Relaxed structures: RbBr

In RbBr, a fraction x of the Rb atoms was replaced by K. Every composition used one cell of 12 atoms with 6 of these sites, and the atoms and the lattice relaxed.

RbBr (R3m), relaxed in MS0 (VASP):
{"group": "R3m", "cell": {"a": 4.8, "c": 25.332}, "sites": [["Br", "3a", 0, 0, 0.4171], ["Br", "3a", 0, 0, 0.5856], ["Rb", "3a", 0, 0, 0.0006], ["Rb", "3a", 0, 0, 0.1689]]}

RbBr (R3m), relaxed in r2SCAN+D4 (our DFT code):
{"group": "R3m", "cell": {"a": 4.751, "c": 25.173}, "sites": [["Br", "3a", 0, 0, 0.4172], ["Br", "3a", 0, 0, 0.5856], ["Rb", "3a", 0, 0, 0.0007], ["Rb", "3a", 0, 0, 0.1688]]}

RbBr (R3m), relaxed in LDA (SIESTA):
{"group": "R3m", "cell": {"a": 4.601, "c": 24.408}, "sites": [["Br", "3a", 0, 0, 0.4147], ["Br", "3a", 0, 0, 0.5826], ["Rb", "3a", 0, 0, 0.8312], ["Rb", "3a", 0, 0, 0.9993]]}

KRb5Br6 (Cm), relaxed in PBEsol (our DFT code):
{"group": "Cm", "cell": {"a": 8.127, "b": 14.076, "c": 8.664, "beta": 108.25}, "sites": [["Br", "2a", 0.0912, 0.5, 0.7516], ["Br", "2a", 0.4049, 0, 0.2404], ["Br", "4b", 0.0801, 0.1629, 0.7515], ["Br", "4b", 0.4177, 0.3363, 0.2403], ["K", "2a", 0.4993, 0.5, 0.9981], ["Rb", "2a", 0.3289, 0.5, 0.4904], ["Rb", "4b", 0.3321, 0.1673, 0.4946], ["Rb", "4b", 0.4994, 0.1665, 0.998]]}

KRb5Br6 (Cm), relaxed in r2SCAN (our DFT code):
{"group": "Cm", "cell": {"a": 8.217, "b": 14.23, "c": 8.776, "beta": 108.21}, "sites": [["Br", "2a", 0.0921, 0.5, 0.7524], ["Br", "2a", 0.4042, 0, 0.2396], ["Br", "4b", 0.0801, 0.1625, 0.7523], ["Br", "4b", 0.4177, 0.3364, 0.2395], ["K", "2a", 0.4993, 0.5, 0.9981], ["Rb", "2a", 0.3286, 0.5, 0.4901], ["Rb", "4b", 0.3323, 0.1674, 0.495], ["Rb", "4b", 0.4994, 0.1665, 0.9978]]}

KRb5Br6 (Cm), relaxed in r2SCAN+D4 (our DFT code):
{"group": "Cm", "cell": {"a": 8.176, "b": 14.16, "c": 8.748, "beta": 108.18}, "sites": [["Br", "2a", 0.096, 0.5, 0.7604], ["Br", "2a", 0.4078, 0, 0.2476], ["Br", "4b", 0.0822, 0.1636, 0.7606], ["Br", "4b", 0.4199, 0.3376, 0.2477], ["K", "2a", 0.0008, 0, 0.0019], ["Rb", "2a", 0.1716, 0, 0.5101], ["Rb", "4b", 0.0006, 0.3335, 0.0023], ["Rb", "4b", 0.1676, 0.3326, 0.5048]]}

KRb5Br6 (Cm), relaxed in LDA (SIESTA):
{"group": "Cm", "cell": {"a": 7.921, "b": 13.72, "c": 8.48, "beta": 108.17}, "sites": [["Br", "2a", 0.0923, 0.5, 0.7517], ["Br", "2a", 0.4032, 0, 0.2401], ["Br", "4b", 0.0797, 0.162, 0.7517], ["Br", "4b", 0.4185, 0.3364, 0.24], ["K", "2a", 0.4989, 0.5, 0.998], ["Rb", "2a", 0.3277, 0.5, 0.4889], ["Rb", "4b", 0.3328, 0.1676, 0.4957], ["Rb", "4b", 0.4995, 0.1664, 0.9978]]}

RbK2Br3 (P1), relaxed in HSE06 (our DFT code):
12
Lattice="0.0022 -8.1107 0.0028 -7.0241 4.0573 0.0073 2.3516 -1.3496 -8.2169" pbc="T T T"
Br 0.005 -2.704 -6.222
Br -4.735 -2.611 -6.212
Br -2.267 1.269 -6.219
Rb -2.345 -4.061 -4.17
K -4.677 0.01 -4.164
K 0.008 -0.003 -4.156
Br 0.052 -2.736 -2.061
Br -2.395 1.328 -2.057
Br -4.671 -2.643 -2.049
Rb -7.009 -4.047 0.005
K -2.346 -4.05 -0.024
K -4.683 -0.007 -0.001

RbK2Br3 (P1), relaxed in PBEsol (our DFT code):
12
Lattice="0.0028 -7.9566 0.002 -6.8899 3.9807 0.0073 2.3063 -1.3248 -8.0813" pbc="T T T"
Br 0.005 -2.653 -6.116
Br -4.646 -2.562 -6.107
Br -2.222 1.244 -6.113
Rb -2.302 -3.985 -4.102
K -4.587 0.014 -4.097
K 0.01 -0.005 -4.08
Br 0.051 -2.685 -2.03
Br -4.581 -2.59 -2.023
Br -2.349 1.301 -2.024
Rb -6.872 -3.969 0.005
K -2.303 -3.971 -0.029
K -4.594 -0.009 0

RbK2Br3 (P1), relaxed in r2SCAN (our DFT code):
12
Lattice="0.0044 -8.0352 0.0024 -6.9576 4.0214 0.0078 2.3297 -1.338 -8.176" pbc="T T T"
Br 0.005 -2.68 -6.192
Br -4.693 -2.581 -6.183
Br -2.24 1.253 -6.189
Rb -2.325 -4.025 -4.15
K -4.632 0.016 -4.145
K 0.01 -0.006 -4.125
Br 0.055 -2.714 -2.049
Br -4.624 -2.61 -2.042
Br -2.375 1.313 -2.042
Rb -6.936 -4.006 0.005
K -2.325 -4.01 -0.032
K -4.639 -0.009 0.001

RbK2Br3 (P1), relaxed in MS0 (VASP):
12
Lattice="0.0037 -8.074 0.0024 -6.9922 4.0402 0.0079 2.3413 -1.3444 -8.2015" pbc="T T T"
Br 0.006 -2.693 -6.211
Br -4.717 -2.593 -6.202
Br -2.25 1.258 -6.208
Rb -2.337 -4.044 -4.164
K -4.655 0.015 -4.158
K 0.01 -0.005 -4.141
Br 0.055 -2.727 -2.056
Br -4.648 -2.624 -2.047
Br -2.387 1.32 -2.05
Rb -6.972 -4.026 0.007
K -2.337 -4.029 -0.031
K -4.662 -0.009 0.001

RbK2Br3 (P1), relaxed in r2SCAN+D4 (our DFT code):
12
Lattice="0.0051 -7.995 0.0023 -6.9226 4.002 0.0079 2.318 -1.3317 -8.1507" pbc="T T T"
Br 0.005 -2.667 -6.173
Br -4.671 -2.566 -6.164
Br -2.227 1.245 -6.17
Rb -2.314 -4.006 -4.137
K -4.608 0.018 -4.133
K 0.011 -0.007 -4.109
Br 0.055 -2.701 -2.042
Br -4.6 -2.595 -2.038
Br -2.363 1.306 -2.035
Rb -6.899 -3.985 0.006
K -2.314 -3.989 -0.035
K -4.616 -0.01 0.002

RbK2Br3 (P1), relaxed in LDA (SIESTA):
12
Lattice="0.005 -7.7483 0.0018 -6.7079 3.8785 0.008 2.2462 -1.2911 -7.9124" pbc="T T T"
Br 0.006 -2.584 -5.988
Br -4.534 -2.482 -5.978
Br -2.149 1.199 -5.983
Rb -2.245 -3.885 -4.021
K -4.463 0.023 -4.016
K 0.014 -0.009 -3.979
Br 0.056 -2.621 -1.988
Br -4.458 -2.507 -1.989
Br -2.293 1.262 -1.978
Rb -6.679 -3.86 0.01
K -2.246 -3.863 -0.041
K -4.475 -0.014 0.005

K5RbBr6 (Cm), relaxed in PBEsol (our DFT code):
{"group": "Cm", "cell": {"a": 7.896, "b": 13.677, "c": 8.429, "beta": 108.22}, "sites": [["Br", "2a", 0.0719, 0, 0.2399], ["Br", "2a", 0.2437, 0, 0.7523], ["Br", "4b", 0.0838, 0.3305, 0.2395], ["Br", "4b", 0.2544, 0.3297, 0.7523], ["K", "2a", 0.1639, 0.5, 0.9957], ["K", "4b", 0.1672, 0.1659, 0.9995], ["K", "4b", 0.4975, 0.3331, 0.4929], ["Rb", "2a", 0.4978, 0, 0.4932]]}

K5RbBr6 (Cm), relaxed in r2SCAN (our DFT code):
{"group": "Cm", "cell": {"a": 7.97, "b": 13.804, "c": 8.519, "beta": 108.19}, "sites": [["Br", "2a", 0.0899, 0, 0.2469], ["Br", "2a", 0.262, 0, 0.761], ["Br", "4b", 0.0784, 0.3294, 0.2469], ["Br", "4b", 0.2496, 0.3304, 0.7614], ["K", "2a", 0.1697, 0.5, 0.0048], ["K", "4b", 0.1661, 0.1658, 0.0005], ["K", "4b", 0.3358, 0.1669, 0.5071], ["Rb", "2a", 0.3354, 0.5, 0.5065]]}

K5RbBr6 (Cm), relaxed in r2SCAN+D4 (our DFT code):
{"group": "Cm", "cell": {"a": 7.93, "b": 13.734, "c": 8.49, "beta": 108.16}, "sites": [["Br", "2a", 0.0901, 0, 0.2471], ["Br", "2a", 0.2622, 0, 0.761], ["Br", "4b", 0.0783, 0.3294, 0.2468], ["Br", "4b", 0.2495, 0.3304, 0.7614], ["K", "2a", 0.17, 0.5, 0.0051], ["K", "4b", 0.166, 0.1658, 0.0004], ["K", "4b", 0.3358, 0.1669, 0.507], ["Rb", "2a", 0.3354, 0.5, 0.5064]]}

K5RbBr6 (Cm), relaxed in LDA (SIESTA):
{"group": "Cm", "cell": {"a": 7.686, "b": 13.314, "c": 8.241, "beta": 108.14}, "sites": [["Br", "2a", 0.0703, 0, 0.2395], ["Br", "2a", 0.242, 0, 0.7518], ["Br", "4b", 0.0844, 0.3303, 0.239], ["Br", "4b", 0.2553, 0.329, 0.753], ["K", "2a", 0.1625, 0.5, 0.994], ["K", "4b", 0.1678, 0.1654, 0.0001], ["K", "4b", 0.4976, 0.3329, 0.4931], ["Rb", "2a", 0.498, 0, 0.4937]]}

KBr (R3m), relaxed in HSE06 (our DFT code):
{"group": "R3m", "cell": {"a": 4.607, "c": 24.281}, "sites": [["Br", "3a", 0, 0, 0.4168], ["Br", "3a", 0, 0, 0.5859], ["K", "3a", 0, 0, 0.0006], ["K", "3a", 0, 0, 0.1691]]}

KBr (R3m), relaxed in PBEsol (our DFT code):
{"group": "R3m", "cell": {"a": 4.521, "c": 23.898}, "sites": [["Br", "3a", 0, 0, 0.4142], ["Br", "3a", 0, 0, 0.5831], ["K", "3a", 0, 0, 0.831], ["K", "3a", 0, 0, 0.9994]]}

KBr (R3m), relaxed in r2SCAN (our DFT code):
{"group": "R3m", "cell": {"a": 4.561, "c": 24.15}, "sites": [["Br", "3a", 0, 0, 0.4167], ["Br", "3a", 0, 0, 0.586], ["K", "3a", 0, 0, 0.0006], ["K", "3a", 0, 0, 0.169]]}

KBr (R3m), relaxed in MS0 (VASP):
{"group": "R3m", "cell": {"a": 4.584, "c": 24.224}, "sites": [["Br", "3a", 0, 0, 0.4167], ["Br", "3a", 0, 0, 0.5859], ["K", "3a", 0, 0, 0.0006], ["K", "3a", 0, 0, 0.169]]}

KBr (R3m), relaxed in r2SCAN+D4 (our DFT code):
{"group": "R3m", "cell": {"a": 4.538, "c": 24.073}, "sites": [["Br", "3a", 0, 0, 0.4167], ["Br", "3a", 0, 0, 0.586], ["K", "3a", 0, 0, 0.0007], ["K", "3a", 0, 0, 0.1689]]}

KBr (R3m), relaxed in LDA (SIESTA):
{"group": "R3m", "cell": {"a": 4.399, "c": 23.384}, "sites": [["Br", "3a", 0, 0, 0.417], ["Br", "3a", 0, 0, 0.5858], ["K", "3a", 0, 0, 0.0007], ["K", "3a", 0, 0, 0.1689]]}
